Relaxed structures: MgHg4Zn3S8

One point defect at a time was put into MgHg4Zn3S8: S vacancy (site 2 of 8); Zn-on-Hg antisite (site 2 of 4); Hg vacancy (site 4 of 4). The perfect cell has 48 atoms. Its lattice was held, and the atoms relaxed.

MgHg4Zn3S8 (P3m1), relaxed in r2SCAN:
{"group": "P3m1", "cell": {"a": 4.003, "c": 26.567}, "sites": [["Hg", "1b", "1/3", "2/3", 0.1257], ["Hg", "1b", "1/3", "2/3", 0.3738], ["Hg", "1c", "2/3", "1/3", 0.6212], ["Hg", "1c", "2/3", "1/3", 0.8692], ["Mg", "1a", 0, 0, 0.0008], ["S", "1a", 0, 0, 0.4132], ["S", "1a", 0, 0, 0.9091], ["S", "1b", "1/3", "2/3", 0.0306], ["S", "1b", "1/3", "2/3", 0.2785], ["S", "1b", "1/3", "2/3", 0.6608], ["S", "1c", "2/3", "1/3", 0.1652], ["S", "1c", "2/3", "1/3", 0.5259], ["S", "1c", "2/3", "1/3", 0.774], ["Zn", "1a", 0, 0, 0.5004], ["Zn", "1b", "1/3", "2/3", 0.7483], ["Zn", "1c", "2/3", "1/3", 0.2527]]}

MgHg4Zn3S8 (P3m1), relaxed in r2SCAN+rVV10:
{"group": "P3m1", "cell": {"a": 3.982, "c": 26.467}, "sites": [["Hg", "1b", "1/3", "2/3", 0.1257], ["Hg", "1b", "1/3", "2/3", 0.3737], ["Hg", "1c", "2/3", "1/3", 0.6209], ["Hg", "1c", "2/3", "1/3", 0.8689], ["Mg", "1a", 0, 0, 0.0008], ["S", "1a", 0, 0, 0.4133], ["S", "1a", 0, 0, 0.9092], ["S", "1b", "1/3", "2/3", 0.0307], ["S", "1b", "1/3", "2/3", 0.2786], ["S", "1b", "1/3", "2/3", 0.6608], ["S", "1c", "2/3", "1/3", 0.1655], ["S", "1c", "2/3", "1/3", 0.5259], ["S", "1c", "2/3", "1/3", 0.7739], ["Zn", "1a", 0, 0, 0.5006], ["Zn", "1b", "1/3", "2/3", 0.7483], ["Zn", "1c", "2/3", "1/3", 0.253]]}

A neutral S vacancy (site 2 of 8) in MgHg4Zn3S8 (P3m1), 48-atom cell, relaxed in r2SCAN:
{"group": "P31m", "cell": {"a": 6.933, "c": 26.567}, "sites": [["Hg", "1a", 0, 0, 0.0822], ["Hg", "1a", 0, 0, 0.375], ["Hg", "2b", "1/3", "2/3", 0.1406], ["Hg", "2b", "1/3", "2/3", 0.3678], ["Hg", "3c", 0, 0.3324, 0.6214], ["Hg", "3c", 0, 0.3409, 0.8732], ["Mg", "3c", 0, 0.6555, 0.0067], ["S", "1a", 0, 0, 0.279], ["S", "1a", 0, 0, 0.6634], ["S", "2b", "1/3", "2/3", 0.036], ["S", "2b", "1/3", "2/3", 0.2728], ["S", "2b", "1/3", "2/3", 0.6627], ["S", "3c", 0, 0.2952, 0.1586], ["S", "3c", 0, 0.3321, 0.5261], ["S", "3c", 0, 0.3344, 0.7779], ["S", "3c", 0, 0.6611, 0.4114], ["S", "3c", 0, 0.6745, 0.915], ["Zn", "1a", 0, 0, 0.7511], ["Zn", "2b", "1/3", "2/3", 0.7502], ["Zn", "3c", 0, 0.3221, 0.2465], ["Zn", "3c", 0, 0.6648, 0.4988]]}

A neutral S vacancy (site 2 of 8) in MgHg4Zn3S8 (P3m1), 48-atom cell, relaxed in PBEsol:
{"group": "P31m", "cell": {"a": 6.896, "c": 26.304}, "sites": [["Hg", "1a", 0, 0, 0.0854], ["Hg", "1a", 0, 0, 0.3749], ["Hg", "2b", "1/3", "2/3", 0.1383], ["Hg", "2b", "1/3", "2/3", 0.3679], ["Hg", "3c", 0, 0.3324, 0.6218], ["Hg", "3c", 0, 0.3399, 0.8738], ["Mg", "3c", 0, 0.6658, 0.0079], ["S", "1a", 0, 0, 0.2786], ["S", "1a", 0, 0, 0.663], ["S", "2b", "1/3", "2/3", 0.036], ["S", "2b", "1/3", "2/3", 0.2723], ["S", "2b", "1/3", "2/3", 0.6623], ["S", "3c", 0, 0.2955, 0.1579], ["S", "3c", 0, 0.3321, 0.526], ["S", "3c", 0, 0.3345, 0.7781], ["S", "3c", 0, 0.6613, 0.4108], ["S", "3c", 0, 0.6741, 0.9149], ["Zn", "1a", 0, 0, 0.7515], ["Zn", "2b", "1/3", "2/3", 0.7506], ["Zn", "3c", 0, 0.3225, 0.2465], ["Zn", "3c", 0, 0.6649, 0.4989]]}

A neutral S vacancy (site 2 of 8) in MgHg4Zn3S8 (P3m1), 48-atom cell, relaxed in r2SCAN+rVV10:
{"group": "P31m", "cell": {"a": 6.896, "c": 26.467}, "sites": [["Hg", "1a", 0, 0, 0.0829], ["Hg", "1a", 0, 0, 0.3754], ["Hg", "2b", "1/3", "2/3", 0.1397], ["Hg", "2b", "1/3", "2/3", 0.3671], ["Hg", "3c", 0, 0.3321, 0.6213], ["Hg", "3c", 0, 0.3414, 0.8733], ["Mg", "3c", 0, 0.661, 0.0074], ["S", "1a", 0, 0, 0.2792], ["S", "1a", 0, 0, 0.6637], ["S", "2b", "1/3", "2/3", 0.0361], ["S", "2b", "1/3", "2/3", 0.2721], ["S", "2b", "1/3", "2/3", 0.6627], ["S", "3c", 0, 0.2933, 0.1583], ["S", "3c", 0, 0.3319, 0.526], ["S", "3c", 0, 0.3346, 0.7781], ["S", "3c", 0, 0.66, 0.4113], ["S", "3c", 0, 0.675, 0.9155], ["Zn", "1a", 0, 0, 0.7515], ["Zn", "2b", "1/3", "2/3", 0.7504], ["Zn", "3c", 0, 0.3214, 0.2463], ["Zn", "3c", 0, 0.6646, 0.4988]]}

A neutral Zn-on-Hg antisite (site 2 of 4) in MgHg4Zn3S8 (P3m1), 48-atom cell, relaxed in r2SCAN:
{"group": "P31m", "cell": {"a": 6.933, "c": 26.567}, "sites": [["Hg", "1a", 0, 0, 0.3747], ["Hg", "2b", "1/3", "2/3", 0.1266], ["Hg", "2b", "1/3", "2/3", 0.3704], ["Hg", "3c", 0, 0.3329, 0.6211], ["Hg", "3c", 0, 0.3353, 0.8709], ["Mg", "3c", 0, 0.6728, 0.0036], ["S", "1a", 0, 0, 0.0399], ["S", "1a", 0, 0, 0.2785], ["S", "1a", 0, 0, 0.6614], ["S", "2b", "1/3", "2/3", 0.031], ["S", "2b", "1/3", "2/3", 0.2749], ["S", "2b", "1/3", "2/3", 0.6611], ["S", "3c", 0, 0.3124, 0.1618], ["S", "3c", 0, 0.3326, 0.5254], ["S", "3c", 0, 0.3338, 0.7753], ["S", "3c", 0, 0.6634, 0.4117], ["S", "3c", 0, 0.6691, 0.9114], ["Zn", "1a", 0, 0, 0.1288], ["Zn", "1a", 0, 0, 0.7493], ["Zn", "2b", "1/3", "2/3", 0.749], ["Zn", "3c", 0, 0.3285, 0.2497], ["Zn", "3c", 0, 0.6656, 0.4993]]}

A neutral Zn-on-Hg antisite (site 2 of 4) in MgHg4Zn3S8 (P3m1), 48-atom cell, relaxed in PBEsol:
{"group": "P31m", "cell": {"a": 6.896, "c": 26.304}, "sites": [["Hg", "1a", 0, 0, 0.3748], ["Hg", "2b", "1/3", "2/3", 0.1271], ["Hg", "2b", "1/3", "2/3", 0.3711], ["Hg", "3c", 0, 0.333, 0.6212], ["Hg", "3c", 0, 0.335, 0.8707], ["Mg", "3c", 0, 0.673, 0.0034], ["S", "1a", 0, 0, 0.0403], ["S", "1a", 0, 0, 0.2786], ["S", "1a", 0, 0, 0.6608], ["S", "2b", "1/3", "2/3", 0.0314], ["S", "2b", "1/3", "2/3", 0.2753], ["S", "2b", "1/3", "2/3", 0.6605], ["S", "3c", 0, 0.3132, 0.1618], ["S", "3c", 0, 0.3327, 0.5253], ["S", "3c", 0, 0.3337, 0.7749], ["S", "3c", 0, 0.6638, 0.4114], ["S", "3c", 0, 0.6688, 0.9103], ["Zn", "1a", 0, 0, 0.1293], ["Zn", "1a", 0, 0, 0.7492], ["Zn", "2b", "1/3", "2/3", 0.7489], ["Zn", "3c", 0, 0.329, 0.2503], ["Zn", "3c", 0, 0.6657, 0.4996]]}

A neutral Zn-on-Hg antisite (site 2 of 4) in MgHg4Zn3S8 (P3m1), 48-atom cell, relaxed in r2SCAN+rVV10:
{"group": "P31m", "cell": {"a": 6.896, "c": 26.467}, "sites": [["Hg", "1a", 0, 0, 0.3748], ["Hg", "2b", "1/3", "2/3", 0.1266], ["Hg", "2b", "1/3", "2/3", 0.3702], ["Hg", "3c", 0, 0.3328, 0.6208], ["Hg", "3c", 0, 0.3356, 0.8706], ["Mg", "3c", 0, 0.6732, 0.0035], ["S", "1a", 0, 0, 0.0402], ["S", "1a", 0, 0, 0.2787], ["S", "1a", 0, 0, 0.6615], ["S", "2b", "1/3", "2/3", 0.0311], ["S", "2b", "1/3", "2/3", 0.2749], ["S", "2b", "1/3", "2/3", 0.6611], ["S", "3c", 0, 0.3125, 0.162], ["S", "3c", 0, 0.3325, 0.5253], ["S", "3c", 0, 0.3338, 0.7752], ["S", "3c", 0, 0.6629, 0.4118], ["S", "3c", 0, 0.6693, 0.9114], ["Zn", "1a", 0, 0, 0.1289], ["Zn", "1a", 0, 0, 0.7494], ["Zn", "2b", "1/3", "2/3", 0.749], ["Zn", "3c", 0, 0.3284, 0.2499], ["Zn", "3c", 0, 0.6655, 0.4994]]}

A neutral Hg vacancy (site 4 of 4) in MgHg4Zn3S8 (P3m1), 48-atom cell, spin-polarized, relaxed in r2SCAN:
{"group": "P31m", "cell": {"a": 6.933, "c": 26.567}, "sites": [["Hg", "1a", 0, 0, 0.1286], ["Hg", "2b", "1/3", "2/3", 0.1289], ["Hg", "2b", "1/3", "2/3", 0.3829], ["Hg", "3c", 0, 0.333, 0.8687], ["Hg", "3c", 0, 0.3343, 0.6171], ["Mg", "3c", 0, 0.6665, 0.0022], ["S", "1a", 0, 0, 0.0323], ["S", "1a", 0, 0, 0.2801], ["S", "1a", 0, 0, 0.6584], ["S", "2b", "1/3", "2/3", 0.0325], ["S", "2b", "1/3", "2/3", 0.2819], ["S", "2b", "1/3", "2/3", 0.6589], ["S", "3c", 0, 0.3331, 0.7732], ["S", "3c", 0, 0.3333, 0.168], ["S", "3c", 0, 0.3361, 0.5226], ["S", "3c", 0, 0.6664, 0.9095], ["S", "3c", 0, 0.7004, 0.4078], ["Zn", "1a", 0, 0, 0.7462], ["Zn", "2b", "1/3", "2/3", 0.7466], ["Zn", "3c", 0, 0.3295, 0.2588], ["Zn", "3c", 0, 0.6695, 0.4941]]}

A neutral Hg vacancy (site 4 of 4) in MgHg4Zn3S8 (P3m1), 48-atom cell, spin-polarized, relaxed in PBEsol:
{"group": "P31m", "cell": {"a": 6.896, "c": 26.304}, "sites": [["Hg", "1a", 0, 0, 0.1297], ["Hg", "2b", "1/3", "2/3", 0.1297], ["Hg", "2b", "1/3", "2/3", 0.3826], ["Hg", "3c", 0, 0.333, 0.8686], ["Hg", "3c", 0, 0.3343, 0.617], ["Mg", "3c", 0, 0.6667, 0.0023], ["S", "1a", 0, 0, 0.0332], ["S", "1a", 0, 0, 0.2831], ["S", "1a", 0, 0, 0.6576], ["S", "2b", "1/3", "2/3", 0.0333], ["S", "2b", "1/3", "2/3", 0.282], ["S", "2b", "1/3", "2/3", 0.6581], ["S", "3c", 0, 0.3331, 0.7728], ["S", "3c", 0, 0.3334, 0.1683], ["S", "3c", 0, 0.3358, 0.5222], ["S", "3c", 0, 0.6664, 0.9086], ["S", "3c", 0, 0.7018, 0.4071], ["Zn", "1a", 0, 0, 0.746], ["Zn", "2b", "1/3", "2/3", 0.7464], ["Zn", "3c", 0, 0.3258, 0.2594], ["Zn", "3c", 0, 0.6687, 0.4939]]}

A neutral Hg vacancy (site 4 of 4) in MgHg4Zn3S8 (P3m1), 48-atom cell, spin-polarized, relaxed in r2SCAN+rVV10:
{"group": "P31m", "cell": {"a": 6.896, "c": 26.467}, "sites": [["Hg", "1a", 0, 0, 0.1286], ["Hg", "2b", "1/3", "2/3", 0.1297], ["Hg", "2b", "1/3", "2/3", 0.383], ["Hg", "3c", 0, 0.3329, 0.8684], ["Hg", "3c", 0, 0.3345, 0.6163], ["Mg", "3c", 0, 0.6661, 0.0024], ["S", "1a", 0, 0, 0.0326], ["S", "1a", 0, 0, 0.2824], ["S", "1a", 0, 0, 0.658], ["S", "2b", "1/3", "2/3", 0.0332], ["S", "2b", "1/3", "2/3", 0.2823], ["S", "2b", "1/3", "2/3", 0.6586], ["S", "3c", 0, 0.3324, 0.1689], ["S", "3c", 0, 0.333, 0.7729], ["S", "3c", 0, 0.3367, 0.5219], ["S", "3c", 0, 0.6663, 0.9096], ["S", "3c", 0, 0.7049, 0.4069], ["Zn", "1a", 0, 0, 0.7458], ["Zn", "2b", "1/3", "2/3", 0.7463], ["Zn", "3c", 0, 0.3282, 0.2596], ["Zn", "3c", 0, 0.6702, 0.4933]]}
